Relaxed structures: BaSrSn2Se4

In BaSrSn2Se4, one Se atom in 16 (next to 1 Ba, 3 Sn and 2 Sr) was replaced by P, I or Bi. All runs used one cell of 32 atoms, in which the atoms and the lattice relaxed.

BaSrSn2Se4 (P2/m), relaxed in PBEsol:
{"group": "P2/m", "cell": {"a": 7.577, "b": 4.37, "c": 7.61, "beta": 109.33}, "sites": [["Ba", "1a", 0, 0, 0], ["Se", "2m", 0.2533, 0, 0.74], ["Se", "2n", 0.2616, 0.5, 0.2641], ["Sn", "1f", 0, 0.5, 0.5], ["Sn", "1g", 0.5, 0, 0.5], ["Sr", "1e", 0.5, 0.5, 0]]}

P substituting for Se (next to 1 Ba, 3 Sn and 2 Sr) in BaSrSn2Se4 (P2/m), 1 in 16, relaxed in PBEsol:
32
Lattice="5.0504 0 7.1633 -7.5471 8.7283 -0.0158 -7.5471 -8.7283 -0.0158" pbc="T T T"
Ba -7.569 -4.42 -0.006
Sr -3.796 -2.191 0.015
Sr -3.796 2.191 0.015
Ba -7.569 4.42 -0.006
Se -2.607 -4.438 1.81
Se -2.56 0 1.836
Se -2.607 4.438 1.81
Se -6.165 -6.616 1.911
Se -6.267 -2.208 1.871
Se -10.142 0 1.882
Se -6.267 2.208 1.871
Se -6.165 6.616 1.911
Sn -4.998 -4.368 3.541
Sn -8.817 -2.211 3.498
Sn -8.817 2.211 3.498
Sn -4.998 4.368 3.541
Sn -4.995 0 3.581
Sn -1.137 -2.031 3.702
Sn 2.365 0 3.694
Sn -1.137 2.031 3.702
Se -3.883 -6.607 5.218
P 0.12 0 5.195
Se -3.883 6.607 5.218
Se -7.496 -4.384 5.293
Se -3.76 -2.169 5.26
Se -7.478 0 5.25
Se -3.76 2.169 5.26
Se -7.496 4.384 5.293
Sr -6.258 -2.165 7.094
Ba -10.038 0 7.113
Ba -2.467 0 7.146
Sr -6.258 2.165 7.094

I substituting for Se (next to 1 Ba, 3 Sn and 2 Sr) in BaSrSn2Se4 (P2/m), 1 in 16, relaxed in PBEsol:
32
Lattice="5.235 0 7.0534 -7.8129 8.8597 -0.0251 -7.8129 -8.8597 -0.0251" pbc="T T T"
Ba -7.77 -4.434 0.015
Sr -3.862 -2.312 0.044
Sr -3.862 2.312 0.044
Ba -7.77 4.434 0.015
Ba -7.887 0 0.111
Ba -0.026 0 0.122
Se -10.517 0 1.747
Se -6.32 -6.639 1.814
Se -2.673 -4.492 1.823
Se -6.387 -2.215 1.85
Se -2.772 0 1.808
Se -6.387 2.215 1.85
Se -2.673 4.492 1.823
Se -6.32 6.639 1.814
Sn -12.787 0 3.33
Sn -1.568 -2.445 3.425
Sn -1.568 2.445 3.425
Sn -5.22 -4.517 3.503
Sn -5.181 0 3.45
Sn -5.22 4.517 3.503
Sn -9.071 -2.194 3.601
Sn -9.071 2.194 3.601
Se -7.768 -4.415 5.132
Se -7.768 4.415 5.132
Se -3.89 -6.653 5.194
Se -3.873 -2.229 5.164
Se -7.827 0 5.182
I 0.058 0 5.184
Se -3.873 2.229 5.164
Se -3.89 6.653 5.194
Sr -6.489 -2.201 6.94
Sr -6.489 2.201 6.94

Bi substituting for Se (next to 1 Ba, 3 Sn and 2 Sr) in BaSrSn2Se4 (P2/m), 1 in 16, relaxed in PBEsol:
32
Lattice="5.0978 0 7.1925 -7.6044 8.8139 -0.0256 -7.6044 -8.8139 -0.0256" pbc="T T T"
Ba -7.6 -4.425 0.015
Ba -7.677 0 0.05
Ba -0.029 0 0.013
Ba -7.6 4.425 0.015
Sr -3.766 -2.332 0.12
Sr -3.766 2.332 0.12
Se -10.234 -4.216 1.784
Se -10.252 0 1.842
Se -2.634 0 1.839
Se -10.234 4.216 1.784
Se -6.185 -6.666 1.855
Se -6.284 -2.209 1.888
Se -6.284 2.209 1.888
Se -6.185 6.666 1.855
Sn -12.603 0 3.442
Sn -5.024 -4.485 3.545
Sn -5.04 0 3.529
Sn -5.024 4.485 3.545
Sn -8.851 -2.259 3.595
Sn -8.851 2.259 3.595
Sn -1.303 -2.187 3.651
Sn -1.303 2.187 3.651
Bi 0.141 0 5.248
Se -3.851 -6.626 5.262
Se -7.568 -4.412 5.27
Se -3.767 -2.213 5.259
Se -7.58 0 5.257
Se -3.767 2.213 5.259
Se -7.568 4.412 5.27
Se -3.851 6.626 5.262
Sr -6.322 -2.169 7.058
Sr -6.322 2.169 7.058
